Relaxed structures: CrSi4P4

One point defect at a time was put into CrSi4P4: Si vacancy (site 4 of 4); P vacancy (site 3 of 4); Si interstitial. The perfect cell has 36 atoms. Its lattice was held, and the atoms relaxed.

CrSi4P4 (P1), spin-polarized, relaxed in PBEsol:
36
Lattice="4.1249 4.9801 5.7109 -4.5034 -5.6243 5.7111 5.7376 -4.9832 -5.716" pbc="T T T"
Si 3.552 -3.361 -3.27
P 4.578 -4.097 -1.393
Si 3.75 -7.471 -0.694
Si 5.599 -2.168 -0.693
Cr 3.091 -5.295 0
P 2.218 -3.237 0.659
P 7.149 -3.238 0.656
Si 1.529 -6.628 1.25
Si 8.309 -1.327 1.248
Si 3.378 -1.325 1.251
P -0.364 -5.401 1.791
P 4.567 -5.402 1.788
P 1.484 -0.098 1.792
P 6.416 -0.1 1.79
Si 0.897 -3.682 2.443
Si 5.828 -3.684 2.44
Si 2.746 1.621 2.444
P 2.484 -7.457 3.198
P -0.599 -2.152 3.202
P 4.332 -2.154 3.2
Si -1.139 -5.754 3.941
Si 3.793 -5.756 3.939
Si 0.71 -0.451 3.942
Si 5.641 -0.453 3.94
P -3.008 -4.417 4.322
P 1.923 -4.419 4.32
P 3.772 0.884 4.321
Si 2.944 -2.489 5.019
Si 4.792 2.814 5.021
Cr -4.495 -5.615 5.714
Cr 0.436 -5.616 5.712
Cr 2.284 -0.314 5.713
P -0.437 -3.558 6.371
P 4.495 -3.56 6.368
Si 0.723 -1.646 6.963
P 1.677 -2.475 8.912

CrSi4P4 (P1), spin-polarized, relaxed in r2SCAN:
36
Lattice="4.1716 5.0432 5.7652 -4.5518 -5.6962 5.7643 5.7872 -5.036 -5.7681" pbc="T T T"
Si 3.575 -3.395 -3.292
P 4.638 -4.119 -1.429
Si 5.678 -2.208 -0.715
Cr 3.101 -5.373 -0.005
Cr 4.973 -0.005 -0.004
P 2.215 -3.257 0.692
P 7.195 -3.253 0.691
Si 1.515 -6.728 1.286
Si 3.387 -1.36 1.287
Si 8.367 -1.356 1.286
P -0.347 -5.45 1.829
P 4.633 -5.446 1.827
P 1.525 -0.082 1.83
P 6.505 -0.078 1.829
Si 0.896 -3.723 2.474
Si 5.875 -3.719 2.472
Si 2.768 1.645 2.475
P 2.515 -7.54 3.227
P -0.592 -2.175 3.229
P 4.387 -2.172 3.228
Si 3.802 -5.821 3.949
Si 5.674 -0.453 3.95
Si -1.177 -5.824 3.95
Si 0.695 -0.456 3.951
P -3.021 -4.451 4.338
P 1.958 -4.447 4.337
P 3.83 0.921 4.338
Si -1.981 -2.54 5.052
Si 2.999 -2.536 5.051
Si 4.871 2.832 5.052
Cr 2.293 -0.333 5.761
Cr 4.165 5.035 5.762
P -0.465 -3.585 6.458
P 4.515 -3.582 6.456
Si 0.708 -1.688 7.053
P 1.708 -2.5 8.993

A neutral Si vacancy (site 4 of 4) in CrSi4P4 (P1), 36-atom cell, spin-polarized, relaxed in PBEsol:
35
Lattice="4.1249 4.9801 5.7109 -4.5034 -5.6243 5.7111 5.7376 -4.9832 -5.716" pbc="T T T"
Si 3.495 -3.242 -3.274
P 4.553 -4.12 -1.449
Si 5.59 -2.216 -0.71
Cr 3.106 -5.319 -0.018
P 2.157 -3.291 0.695
P 7.119 -3.229 0.681
Si 1.524 -6.679 1.2
Si 8.293 -1.304 1.222
Si 3.321 -1.386 1.29
P -0.395 -5.589 1.764
P 4.579 -5.39 1.789
P 1.462 -0.097 1.774
P 6.395 -0.049 1.787
Si 2.739 1.608 2.445
Si 0.779 -3.805 2.454
Si 5.829 -3.684 2.498
P 2.471 -7.47 3.183
P -0.615 -2.171 3.184
P 4.322 -2.147 3.203
Si 3.791 -5.78 3.928
Si 0.712 -0.468 3.929
Si 5.629 -0.439 3.924
P 1.921 -4.419 4.307
P 3.802 0.929 4.305
P -3.03 -4.471 4.359
Si -1.965 -2.558 5.013
Si 2.934 -2.484 5.018
Si 4.894 2.858 4.954
Cr 0.393 -5.611 5.707
Cr 2.308 -0.291 5.712
P 4.473 -3.605 6.353
P -0.393 -3.51 6.439
Si 0.784 -1.597 7.052
P 1.983 -2.096 8.991
Cr -0.377 -0.642 11.398

A neutral Si vacancy (site 4 of 4) in CrSi4P4 (P1), 36-atom cell, spin-polarized, relaxed in r2SCAN (doubtful):
35
Lattice="4.1716 5.0432 5.7652 -4.5518 -5.6962 5.7643 5.7872 -5.036 -5.7681" pbc="T T T"
Si 3.514 -3.322 -3.261
P 4.656 -4.111 -1.467
Si 5.702 -2.243 -0.738
Cr 3.13 -5.372 -0.012
P 2.165 -3.246 0.705
P 7.164 -3.239 0.73
Si 1.47 -6.726 1.258
Si 3.334 -1.376 1.276
Si 8.354 -1.37 1.319
P 4.684 -5.441 1.846
P 1.521 -0.078 1.833
P -0.36 -5.579 1.886
P 6.558 -0.067 1.862
Si 0.809 -3.816 2.431
Si 2.77 1.641 2.47
Si 5.878 -3.705 2.552
P 2.511 -7.546 3.195
P -0.596 -2.215 3.228
P 4.367 -2.145 3.192
Si 3.768 -5.813 3.909
Si 0.675 -0.477 3.926
Si 5.657 -0.439 3.921
P -3.004 -4.478 4.32
P 1.959 -4.421 4.272
P 3.835 0.93 4.327
Si 4.947 2.822 4.948
Si -2.009 -2.598 5.03
Si 3.012 -2.551 5.022
Cr 0.425 -5.676 5.749
Cr 5.388 -5.689 5.737
Cr 2.301 -0.336 5.772
P 4.479 -3.585 6.466
P -0.481 -3.534 6.48
Si 0.757 -1.723 7.179
P 1.88 -2.305 9.088

A neutral P vacancy (site 3 of 4) in CrSi4P4 (P1), 36-atom cell, spin-polarized, relaxed in PBEsol:
35
Lattice="4.1249 4.9801 5.7109 -4.5034 -5.6243 5.7111 5.7376 -4.9832 -5.716" pbc="T T T"
Si 3.523 -3.351 -3.299
P 4.563 -4.075 -1.417
Si 5.577 -2.173 -0.654
Cr 3.156 -5.347 0.023
Cr 0.009 0.001 0.005
P 2.189 -3.258 0.615
P 7.131 -3.235 0.704
Si 3.349 -1.372 1.247
Si 1.524 -6.634 1.282
Si 8.33 -1.348 1.282
P -0.362 -5.369 1.739
P 1.468 -0.107 1.784
P 6.405 -0.106 1.776
P 4.615 -5.354 1.87
Si 2.717 1.719 2.205
Si 0.849 -3.617 2.421
Si 5.928 -3.674 2.59
P 2.453 -7.474 3.235
P 4.35 -2.153 3.2
P -0.67 -2.184 3.313
Si -1.192 -5.83 3.833
Si 0.688 -0.459 3.903
Si 5.6 -0.406 3.93
Si 3.762 -5.765 3.974
P 3.725 0.947 4.183
P 1.891 -4.375 4.294
P -2.874 -4.412 4.507
Si 4.795 2.826 4.936
Si 2.946 -2.471 5.004
Cr 0.368 -5.609 5.683
Si -1.508 -2.702 5.655
Cr 2.283 -0.267 5.652
P 4.496 -3.557 6.357
Si 0.593 -1.644 6.686
P 1.581 -2.483 8.735

A neutral Si interstitial in CrSi4P4 (P1), 36-atom cell, spin-polarized, relaxed in PBEsol:
37
Lattice="4.1249 4.9801 5.7109 -4.5034 -5.6243 5.7111 5.7376 -4.9832 -5.716" pbc="T T T"
Si 3.61 -3.399 -3.27
P 4.663 -4.119 -1.417
Si 5.698 -2.155 -0.716
Cr 3.149 -5.35 -0.081
Cr 9.695 -0.114 -0.12
P 2.344 -3.276 0.531
P 7.214 -3.257 0.661
Si 3.487 -1.331 1.147
Si 1.591 -6.647 1.163
Si 8.37 -1.399 1.367
P 4.718 -5.424 1.553
P 1.477 -0.197 1.641
P -0.308 -5.428 1.757
P 6.424 -0.142 1.864
Si 0.913 -3.636 2.231
Si 2.773 1.505 2.338
Si 5.897 -3.738 2.435
P 2.531 -7.566 3.078
P 4.363 -2.216 3.127
P -0.529 -2.195 3.237
Si 4.382 -6.306 3.545
Si -1.035 -5.764 3.942
Si 0.81 -0.459 3.869
Si 5.642 -0.529 3.967
P 3.811 0.846 4.247
P -3.004 -4.499 4.346
P 1.666 -4.088 4.272
Si -1.959 -2.555 5.037
Si 2.987 -2.415 4.969
Si 4.846 2.77 4.951
Si 2.895 -5.627 5.234
Cr 0.598 -5.65 5.668
Cr 2.366 -0.288 5.672
P -0.35 -3.625 6.335
P 4.501 -3.613 6.31
Si 0.871 -1.718 6.855
P 1.77 -2.48 8.869

A neutral Si interstitial in CrSi4P4 (P1), 36-atom cell, spin-polarized, relaxed in r2SCAN (doubtful):
37
Lattice="4.1716 5.0432 5.7652 -4.5518 -5.6962 5.7643 5.7872 -5.036 -5.7681" pbc="T T T"
Si 3.616 -3.434 -3.3
P 4.727 -4.12 -1.468
Si 5.76 -2.155 -0.734
Cr 3.163 -5.421 -0.077
Cr 9.788 -0.092 -0.089
Cr 5.142 -0.039 -0.051
P 2.318 -3.274 0.58
P 7.237 -3.245 0.706
Si 1.571 -6.768 1.242
Si 3.523 -1.37 1.163
Si 8.402 -1.384 1.362
P 4.79 -5.496 1.658
P 1.54 -0.193 1.674
P -0.266 -5.461 1.818
P 6.492 -0.103 1.858
Si 0.936 -3.669 2.309
Si 2.791 1.524 2.365
Si 5.937 -3.773 2.474
P 2.569 -7.695 3.112
P -0.546 -2.199 3.223
P 4.411 -2.232 3.162
Si 4.445 -6.517 3.594
Si 0.774 -0.465 3.849
Si 5.669 -0.52 3.932
Si -1.04 -5.84 3.976
P 1.705 -4.111 4.346
P 3.883 0.889 4.256
P -3.01 -4.541 4.357
Si 4.883 2.833 4.949
Si -1.93 -2.632 5.04
Si 3.045 -2.46 5.018
Si 2.923 -5.711 5.175
Cr 2.373 -0.291 5.724
P -0.379 -3.679 6.409
P 4.515 -3.631 6.398
Si 0.837 -1.775 6.962
P 1.811 -2.493 8.952
